Monoclinic CsRbThSrS4 from first principles

CsRbThSrS4 was modelled from Rb2ThPbS4 (P2/m) by replacing 50% of the Rb by Cs in an ordered pattern, then replacing Pb by Sr.

Structure relaxed by HSE06 in our DFT code. Relaxed separately: r2SCAN (our DFT code), r2SCAN+SOC (our DFT code) and the machine-learned potential MACE-MPA-0.

Computing times, on virtual CPUs of a shared AMD EPYC server
Method | k-points | One run
HSE06 (our DFT code) | 4×6×3 | 58 s on 2 CPUs
r2SCAN (our DFT code) | 4×6×3 | 54 s on 1 CPU
r2SCAN+SOC (our DFT code) | 4×6×3 | 62 s on 2 CPUs
mBEEF (VASP) | 4×6×3 | not given
B1WC (VASP) | 2×3×2 | not given
MACE-MPA-0 | n/a | under 1 s on 1 CPU
One run is the wall time to compute the 8-atom cell from scratch, at fixed geometry with those k-points, plus any analysis of its bands, orbitals and charges, which differs between methods.

The formation energy's elemental references include the S8 molecule.

Property | HSE06 | r2SCAN | r2SCAN+SOC | MACE-MPA-0
Band gap (eV) | 3.20 | 2.69 | 2.68 | n/a
Formation energy (eV/atom) | −1.971 | −2.105 | −2.104 | −1.807
Volume per atom (Å³) | 31.52 | 31.64 | 31.62 | 32.16
Bulk modulus (GPa) | n/a | n/a | n/a | 36
Harmonic-mean electron mass (m_e) | n/a | 0.686 | 0.681 | n/a
Shear modulus (GPa) | n/a | n/a | n/a | 20
Debye temperature from elasticity (K) | n/a | n/a | n/a | 226
Highest TO phonon at Γ (cm⁻¹) | 290 | 288 | n/a | 271

In HSE06 the gap is direct.

At 0 K, HSE06 finds no imaginary vibration at the zone centre.

The crystal is monoclinic (P2/m). Its primitive cell in extended XYZ format, in Å:
8
Lattice="7.4987 0 0.0144 0 4.2966 0 -2.4261 0 7.8225" pbc="T T T"
S 0.232 0 5.442
S 4.84 0 2.395
S 1.427 2.148 2.424
S 3.645 2.148 5.413
Cs 0 0 0
Rb 3.749 2.148 0.007
Sr -1.213 2.148 3.911
Th 2.536 0 3.918

Cs has 6 S at 3.54 to 3.57 Å; Rb has 6 S at 3.35 to 3.39 Å; Sr has 6 S at 3.01 to 3.03 Å.